Relaxed structures: CoNi2Cu

In CoNi2Cu, every Ni atom was replaced by Ag or Pt. Each began in the structure of CoNi2Cu, and the atoms and the lattice relaxed within its symmetry.

CoAg2Cu (P2/m), held on the lattice of CoNi2Cu, spin-polarized, relaxed in PBEsol (VASP):
{"group": "P2/m", "cell": {"a": 4.299, "b": 2.44, "c": 4.32, "beta": 110.59}, "sites": [["Ag", "1e", 0.5, 0.5, 0], ["Ag", "1g", 0.5, 0, 0.5], ["Co", "1a", 0, 0, 0], ["Cu", "1f", 0, 0.5, 0.5]]}
